Relaxed structures: Ir4In5Ga3

One point defect at a time was put into Ir4In5Ga3: Ga-on-In antisite (site 3 of 3); H interstitial. The perfect cell has 48 atoms. Its lattice was held, and the atoms relaxed.

A neutral Ga-on-In antisite (site 3 of 3) in Ir4In5Ga3 (P-43m), 48-atom cell, relaxed in r2SCAN:
{"group": "I-43m", "cell": {"a": 12.386}, "sites": [["Ga", "2a", 0, 0, 0], ["Ga", "12d", 0, 0.25, 0.5], ["Ga", "12e", 0, 0, 0.2502], ["In", "6b", 0, 0, 0.5], ["In", "8c", 0.2474, 0.2474, 0.2474], ["In", "24g", 0.0002, 0.2485, 0.7515], ["Ir", "8c", 0.1153, 0.1153, 0.1153], ["Ir", "24g", 0.1217, 0.377, 0.377]]}

A neutral Ga-on-In antisite (site 3 of 3) in Ir4In5Ga3 (P-43m), 48-atom cell, relaxed in PBEsol:
{"group": "I-43m", "cell": {"a": 12.338}, "sites": [["Ga", "2a", 0, 0, 0], ["Ga", "12d", 0, 0.25, 0.5], ["Ga", "12e", 0, 0, 0.2503], ["In", "6b", 0, 0, 0.5], ["In", "8c", 0.2473, 0.2473, 0.2473], ["In", "24g", 0.0003, 0.2484, 0.7516], ["Ir", "8c", 0.1155, 0.1155, 0.1155], ["Ir", "24g", 0.1217, 0.3769, 0.3769]]}

A neutral H interstitial in Ir4In5Ga3 (P-43m), 48-atom cell, relaxed in r2SCAN:
49
Lattice="6.193 6.193 -6.193 -6.193 -6.193 -6.193 -6.193 6.193 6.193" pbc="T T T"
In -1.569 -1.53 -7.765
Ga -1.575 1.571 -7.761
In 1.471 1.634 -7.734
Ir -3.136 -3.127 -6.258
Ir -6.131 0.058 -6.232
Ir 0.003 0.053 -6.24
Ir -3.154 3.1 -6.249
Ir 3.053 3.103 -6.24
Ga -4.647 -4.634 -4.654
In -4.642 -1.543 -4.665
In -1.561 -1.543 -4.664
Ga -4.652 1.583 -4.662
In -1.575 1.573 -4.672
Ga 1.545 1.56 -4.683
In 1.532 4.681 -4.672
In 4.648 4.667 -4.664
In -4.634 4.698 -4.628
In -1.569 4.674 -4.641
In -1.592 7.739 -4.628
Ir -6.181 -3.1 -3.103
Ir -3.146 0.056 -3.084
Ir -6.164 3.078 -3.083
Ir 0.052 3.054 -3.119
Ir 3.05 6.251 -3.084
Ir 0.028 9.269 -3.083
Ir -3.127 6.232 -2.928
In -7.753 -1.527 -1.568
Ga -4.659 -1.513 -1.568
In -1.558 -1.519 -1.573
Ga -1.557 1.543 -1.572
Ga -7.751 1.569 -1.566
In -4.659 1.554 -1.57
In 1.54 1.565 -1.571
Ga 1.562 4.662 -1.572
In 1.551 7.764 -1.57
Ga -4.723 4.591 -1.52
In -1.462 4.567 -1.531
Ga -1.486 7.828 -1.52
H -3.073 6.178 -1.337
Ir 0.04 0.048 -0.065
Ir -6.187 0.067 -0.056
Ir -3.146 3.044 -0.039
Ga -4.671 1.565 1.531
In -1.544 1.554 1.528
In -4.655 4.662 1.524
In -1.566 4.671 1.519
In -1.557 7.761 1.524
Ir -3.144 6.25 3.108
Ga -4.657 4.664 4.627

A neutral H interstitial in Ir4In5Ga3 (P-43m), 48-atom cell, relaxed in PBEsol:
49
Lattice="6.1689 6.1689 -6.1689 -6.1689 -6.1689 -6.1689 -6.1689 6.1689 6.1689" pbc="T T T"
In -1.563 -1.525 -7.735
Ga -1.569 1.566 -7.731
In 1.465 1.629 -7.707
Ir -3.123 -3.116 -6.231
Ir -6.11 0.057 -6.209
Ir 0.004 0.052 -6.217
Ir -3.142 3.089 -6.223
Ir 3.041 3.089 -6.217
In -1.569 1.566 -4.655
Ga 1.54 1.553 -4.666
In 1.527 4.662 -4.655
Ga -4.629 -4.616 -4.633
In -4.624 -1.536 -4.648
In -1.555 -1.536 -4.646
Ga -4.634 1.576 -4.644
In 4.629 4.648 -4.646
In -4.615 4.679 -4.608
In -1.563 4.656 -4.622
In -1.586 7.708 -4.608
Ir -6.16 -3.085 -3.093
Ir -3.132 0.055 -3.073
Ir 0.052 3.041 -3.108
Ir -6.141 3.065 -3.073
Ir 3.038 6.225 -3.073
Ir 0.028 9.234 -3.073
Ir -3.113 6.206 -2.914
In -7.725 -1.52 -1.561
Ga -4.642 -1.507 -1.562
In -1.551 -1.513 -1.566
In -4.641 1.548 -1.564
Ga -1.549 1.538 -1.567
Ga -7.721 1.563 -1.56
In 1.535 1.559 -1.563
Ga 1.556 4.642 -1.567
In 1.545 7.734 -1.564
In -1.456 4.55 -1.527
Ga -4.701 4.575 -1.516
Ga -1.482 7.794 -1.516
H -3.067 6.16 -1.309
Ir 0.04 0.047 -0.062
Ir -6.164 0.066 -0.054
Ir -3.133 3.034 -0.04
In -1.54 1.548 1.521
Ga -4.652 1.558 1.524
In -4.637 4.644 1.517
In -1.56 4.654 1.512
In -1.551 7.73 1.517
Ir -3.132 6.225 3.094
Ga -4.638 4.646 4.609
